Relaxed structures: In4GaAs3Sb2

In In4GaAs3Sb2, one As atom in 12 (site 3 of 3) was replaced by P or Ge. All runs used one cell of 40 atoms, in which the atoms and the lattice relaxed.

In4GaAs3Sb2 (R3m), relaxed in r2SCAN (our DFT code):
{"group": "R3m", "cell": {"a": 4.391, "c": 53.953}, "sites": [["As", "3a", 0, 0, 0.2012], ["As", "3a", 0, 0, 0.8028], ["As", "3a", 0, 0, 0.9987], ["Ga", "3a", 0, 0, 0.547], ["In", "3a", 0, 0, 0.152], ["In", "3a", 0, 0, 0.3478], ["In", "3a", 0, 0, 0.7541], ["In", "3a", 0, 0, 0.9498], ["Sb", "3a", 0, 0, 0.4003], ["Sb", "3a", 0, 0, 0.5963]]}

In4GaAs3Sb2 (R3m), relaxed in PBEsol (our DFT code):
{"group": "R3m", "cell": {"a": 4.372, "c": 53.697}, "sites": [["As", "3a", 0, 0, 0.2013], ["As", "3a", 0, 0, 0.8029], ["As", "3a", 0, 0, 0.9988], ["Ga", "3a", 0, 0, 0.5468], ["In", "3a", 0, 0, 0.152], ["In", "3a", 0, 0, 0.3478], ["In", "3a", 0, 0, 0.7541], ["In", "3a", 0, 0, 0.9499], ["Sb", "3a", 0, 0, 0.4002], ["Sb", "3a", 0, 0, 0.5962]]}

In4GaAs3Sb2 (R3m), relaxed in optPBE-vdW (VASP):
{"group": "R3m", "cell": {"a": 4.469, "c": 54.819}, "sites": [["As", "3a", 0, 0, 0.0012], ["As", "3a", 0, 0, 0.1972], ["As", "3a", 0, 0, 0.7987], ["Ga", "3a", 0, 0, 0.4531], ["In", "3a", 0, 0, 0.0502], ["In", "3a", 0, 0, 0.246], ["In", "3a", 0, 0, 0.6522], ["In", "3a", 0, 0, 0.8481], ["Sb", "3a", 0, 0, 0.4036], ["Sb", "3a", 0, 0, 0.5997]]}

In4GaAs3Sb2 (R3m), relaxed in r2SCAN+SOC (our DFT code):
{"group": "R3m", "cell": {"a": 4.389, "c": 53.95}, "sites": [["As", "3a", 0, 0, 0.0013], ["As", "3a", 0, 0, 0.1972], ["As", "3a", 0, 0, 0.7988], ["Ga", "3a", 0, 0, 0.453], ["In", "3a", 0, 0, 0.0502], ["In", "3a", 0, 0, 0.2459], ["In", "3a", 0, 0, 0.6522], ["In", "3a", 0, 0, 0.848], ["Sb", "3a", 0, 0, 0.4037], ["Sb", "3a", 0, 0, 0.5997]]}

In4GaAs3Sb2 (R3m), relaxed in HSE06 (our DFT code):
{"group": "R3m", "cell": {"a": 4.389, "c": 53.949}, "sites": [["As", "3a", 0, 0, 0.2008], ["As", "3a", 0, 0, 0.8026], ["As", "3a", 0, 0, 0.9989], ["Ga", "3a", 0, 0, 0.5476], ["In", "3a", 0, 0, 0.1516], ["In", "3a", 0, 0, 0.3479], ["In", "3a", 0, 0, 0.7537], ["In", "3a", 0, 0, 0.95], ["Sb", "3a", 0, 0, 0.4003], ["Sb", "3a", 0, 0, 0.5967]]}

P substituting for As (site 3 of 3) in In4GaAs3Sb2 (R3m), 1 in 12, relaxed in r2SCAN (our DFT code):
{"group": "R3m", "cell": {"a": 8.766, "c": 53.879}, "sites": [["As", "3a", 0, 0, 0.8028], ["As", "3a", 0, 0, 0.998], ["As", "9b", 0.0003, 0.5002, 0.9988], ["As", "9b", 0.0005, 0.5002, 0.2012], ["As", "9b", 0.0013, 0.5006, 0.8032], ["Ga", "3a", 0, 0, 0.5467], ["Ga", "9b", 0.1707, 0.3414, 0.88], ["In", "3a", 0, 0, 0.153], ["In", "3a", 0, 0, 0.3482], ["In", "3a", 0, 0, 0.754], ["In", "3a", 0, 0, 0.9489], ["In", "9b", 0.0001, 0.5, 0.1521], ["In", "9b", 0.0011, 0.5006, 0.7544], ["In", "9b", 0.1669, 0.3337, 0.2833], ["In", "9b", 0.1672, 0.3344, 0.681], ["P", "3a", 0, 0, 0.201], ["Sb", "3a", 0, 0, 0.4007], ["Sb", "3a", 0, 0, 0.5962], ["Sb", "9b", 0.1669, 0.3339, 0.7335], ["Sb", "9b", 0.1678, 0.3357, 0.9293]]}

P substituting for As (site 3 of 3) in In4GaAs3Sb2 (R3m), 1 in 12, relaxed in PBEsol (our DFT code):
{"group": "R3m", "cell": {"a": 8.729, "c": 53.628}, "sites": [["As", "3a", 0, 0, 0.502], ["As", "3a", 0, 0, 0.6972], ["As", "9b", 0.1668, 0.3336, 0.632], ["As", "9b", 0.1668, 0.3336, 0.8344], ["As", "9b", 0.1673, 0.3346, 0.0301], ["Ga", "3a", 0, 0, 0.9535], ["Ga", "9b", 0.0085, 0.5043, 0.9535], ["In", "3a", 0, 0, 0.1518], ["In", "3a", 0, 0, 0.3469], ["In", "3a", 0, 0, 0.5512], ["In", "3a", 0, 0, 0.746], ["In", "9b", 0.0005, 0.5002, 0.55], ["In", "9b", 0.0012, 0.5006, 0.1523], ["In", "9b", 0.1667, 0.3334, 0.6812], ["In", "9b", 0.1673, 0.3345, 0.0789], ["P", "3a", 0, 0, 0.2989], ["Sb", "3a", 0, 0, 0.0993], ["Sb", "3a", 0, 0, 0.9039], ["Sb", "9b", 0.0006, 0.5003, 0.0999], ["Sb", "9b", 0.0026, 0.5013, 0.9041]]}

P substituting for As (site 3 of 3) in In4GaAs3Sb2 (R3m), 1 in 12, relaxed in optPBE-vdW (VASP):
{"group": "R3m", "cell": {"a": 8.922, "c": 54.747}, "sites": [["As", "3a", 0, 0, 0.3028], ["As", "3a", 0, 0, 0.4979], ["As", "9b", 0.0003, 0.5001, 0.4989], ["As", "9b", 0.0005, 0.5002, 0.7013], ["As", "9b", 0.0013, 0.5007, 0.3031], ["Ga", "3a", 0, 0, 0.0466], ["Ga", "9b", 0.1711, 0.3423, 0.38], ["In", "3a", 0, 0, 0.2539], ["In", "3a", 0, 0, 0.4487], ["In", "3a", 0, 0, 0.653], ["In", "3a", 0, 0, 0.8482], ["In", "9b", 0.0001, 0.5001, 0.652], ["In", "9b", 0.0012, 0.5006, 0.2543], ["In", "9b", 0.167, 0.334, 0.7833], ["In", "9b", 0.1673, 0.3346, 0.1811], ["P", "3a", 0, 0, 0.701], ["Sb", "3a", 0, 0, 0.0962], ["Sb", "3a", 0, 0, 0.9008], ["Sb", "9b", 0.1669, 0.3339, 0.2336], ["Sb", "9b", 0.168, 0.336, 0.4294]]}

P substituting for As (site 3 of 3) in In4GaAs3Sb2 (R3m), 1 in 12, relaxed in HSE06 (our DFT code):
{"group": "R3m", "cell": {"a": 8.761, "c": 53.88}, "sites": [["As", "3a", 0, 0, 0.5018], ["As", "3a", 0, 0, 0.6975], ["As", "9b", 0.1668, 0.3336, 0.8344], ["As", "9b", 0.1669, 0.3338, 0.6325], ["As", "9b", 0.1674, 0.3347, 0.0304], ["Ga", "3a", 0, 0, 0.9527], ["Ga", "9b", 0.0079, 0.5039, 0.9527], ["In", "3a", 0, 0, 0.1517], ["In", "3a", 0, 0, 0.3472], ["In", "3a", 0, 0, 0.551], ["In", "3a", 0, 0, 0.7464], ["In", "9b", 0.0005, 0.5002, 0.5499], ["In", "9b", 0.001, 0.5005, 0.1522], ["In", "9b", 0.1667, 0.3334, 0.6817], ["In", "9b", 0.1672, 0.3344, 0.0794], ["P", "3a", 0, 0, 0.2993], ["Sb", "3a", 0, 0, 0.0993], ["Sb", "3a", 0, 0, 0.9034], ["Sb", "9b", 0.0005, 0.5003, 0.0998], ["Sb", "9b", 0.0023, 0.5011, 0.9036]]}

Ge substituting for As (site 3 of 3) in In4GaAs3Sb2 (R3m), 1 in 12, relaxed in r2SCAN (our DFT code):
{"group": "R3m", "cell": {"a": 8.738, "c": 54.351}, "sites": [["As", "3a", 0, 0, 0.8034], ["As", "3a", 0, 0, 0.9996], ["As", "9b", 0.0003, 0.5002, 0.8026], ["As", "9b", 0.1669, 0.3338, 0.3317], ["As", "9b", 0.1676, 0.3351, 0.5347], ["Ga", "3a", 0, 0, 0.5464], ["Ga", "9b", 0.1707, 0.3414, 0.8795], ["Ge", "3a", 0, 0, 0.201], ["In", "3a", 0, 0, 0.1529], ["In", "3a", 0, 0, 0.3474], ["In", "3a", 0, 0, 0.7553], ["In", "3a", 0, 0, 0.9512], ["In", "9b", 0.0016, 0.5008, 0.348], ["In", "9b", 0.0016, 0.5008, 0.9498], ["In", "9b", 0.0022, 0.5011, 0.1524], ["In", "9b", 0.1675, 0.335, 0.0879], ["Sb", "3a", 0, 0, 0.3994], ["Sb", "3a", 0, 0, 0.5958], ["Sb", "9b", 0.0011, 0.5005, 0.4002], ["Sb", "9b", 0.0038, 0.5019, 0.5957]]}

Ge substituting for As (site 3 of 3) in In4GaAs3Sb2 (R3m), 1 in 12, relaxed in PBEsol (our DFT code):
{"group": "R3m", "cell": {"a": 8.698, "c": 54.116}, "sites": [["As", "3a", 0, 0, 0.8036], ["As", "3a", 0, 0, 0.9997], ["As", "9b", 0.0006, 0.5003, 0.8027], ["As", "9b", 0.1669, 0.3339, 0.3317], ["As", "9b", 0.1677, 0.3354, 0.5348], ["Ga", "3a", 0, 0, 0.546], ["Ga", "9b", 0.1701, 0.3402, 0.8792], ["Ge", "3a", 0, 0, 0.2013], ["In", "3a", 0, 0, 0.1531], ["In", "3a", 0, 0, 0.3473], ["In", "3a", 0, 0, 0.7554], ["In", "3a", 0, 0, 0.9514], ["In", "9b", 0.0017, 0.5008, 0.9497], ["In", "9b", 0.0019, 0.501, 0.3481], ["In", "9b", 0.0023, 0.5011, 0.1525], ["In", "9b", 0.1676, 0.3352, 0.0879], ["Sb", "3a", 0, 0, 0.3993], ["Sb", "3a", 0, 0, 0.5955], ["Sb", "9b", 0.0013, 0.5006, 0.4002], ["Sb", "9b", 0.0044, 0.5022, 0.5955]]}

Ge substituting for As (site 3 of 3) in In4GaAs3Sb2 (R3m), 1 in 12, relaxed in optPBE-vdW (VASP):
{"group": "R3m", "cell": {"a": 8.892, "c": 55.258}, "sites": [["As", "3a", 0, 0, 0.3034], ["As", "3a", 0, 0, 0.4996], ["As", "9b", 0.0006, 0.5003, 0.3026], ["As", "9b", 0.1669, 0.3338, 0.8317], ["As", "9b", 0.1677, 0.3353, 0.0347], ["Ga", "3a", 0, 0, 0.046], ["Ga", "9b", 0.1705, 0.341, 0.3793], ["Ge", "3a", 0, 0, 0.7012], ["In", "3a", 0, 0, 0.2552], ["In", "3a", 0, 0, 0.4513], ["In", "3a", 0, 0, 0.6531], ["In", "3a", 0, 0, 0.8475], ["In", "9b", 0.0014, 0.5007, 0.4497], ["In", "9b", 0.0017, 0.5008, 0.8481], ["In", "9b", 0.0022, 0.5011, 0.6524], ["In", "9b", 0.1676, 0.3352, 0.5879], ["Sb", "3a", 0, 0, 0.0957], ["Sb", "3a", 0, 0, 0.8995], ["Sb", "9b", 0.0008, 0.5004, 0.9003], ["Sb", "9b", 0.0039, 0.502, 0.0957]]}

Ge substituting for As (site 3 of 3) in In4GaAs3Sb2 (R3m), 1 in 12, relaxed in r2SCAN+SOC (our DFT code):
{"group": "R3m", "cell": {"a": 8.745, "c": 54.245}, "sites": [["As", "3a", 0, 0, 0.8034], ["As", "3a", 0, 0, 0.9996], ["As", "9b", 0.0003, 0.5001, 0.8026], ["As", "9b", 0.1669, 0.3338, 0.3318], ["As", "9b", 0.1676, 0.3351, 0.5347], ["Ga", "3a", 0, 0, 0.5463], ["Ga", "9b", 0.1706, 0.3412, 0.8794], ["Ge", "3a", 0, 0, 0.201], ["In", "3a", 0, 0, 0.1528], ["In", "3a", 0, 0, 0.3475], ["In", "3a", 0, 0, 0.7552], ["In", "3a", 0, 0, 0.9512], ["In", "9b", 0.0014, 0.5007, 0.9498], ["In", "9b", 0.0015, 0.5007, 0.3481], ["In", "9b", 0.0021, 0.501, 0.1524], ["In", "9b", 0.1675, 0.3349, 0.0878], ["Sb", "3a", 0, 0, 0.3995], ["Sb", "3a", 0, 0, 0.5958], ["Sb", "9b", 0.001, 0.5005, 0.4003], ["Sb", "9b", 0.0036, 0.5018, 0.5957]]}

Ge substituting for As (site 3 of 3) in In4GaAs3Sb2 (R3m), 1 in 12, relaxed in HSE06 (our DFT code):
{"group": "R3m", "cell": {"a": 8.734, "c": 54.37}, "sites": [["As", "3a", 0, 0, 0.8032], ["As", "3a", 0, 0, 0.9997], ["As", "9b", 0.0002, 0.5001, 0.8024], ["As", "9b", 0.1669, 0.3338, 0.3319], ["As", "9b", 0.1676, 0.3351, 0.5345], ["Ga", "3a", 0, 0, 0.5464], ["Ga", "9b", 0.1705, 0.3409, 0.8795], ["Ge", "3a", 0, 0, 0.2008], ["In", "3a", 0, 0, 0.1527], ["In", "3a", 0, 0, 0.3476], ["In", "3a", 0, 0, 0.7551], ["In", "3a", 0, 0, 0.9514], ["In", "9b", 0.0015, 0.5008, 0.95], ["In", "9b", 0.0016, 0.5008, 0.3483], ["In", "9b", 0.0021, 0.501, 0.1522], ["In", "9b", 0.1675, 0.3351, 0.0877], ["Sb", "3a", 0, 0, 0.3995], ["Sb", "3a", 0, 0, 0.5958], ["Sb", "9b", 0.001, 0.5005, 0.4003], ["Sb", "9b", 0.0039, 0.5019, 0.5958]]}
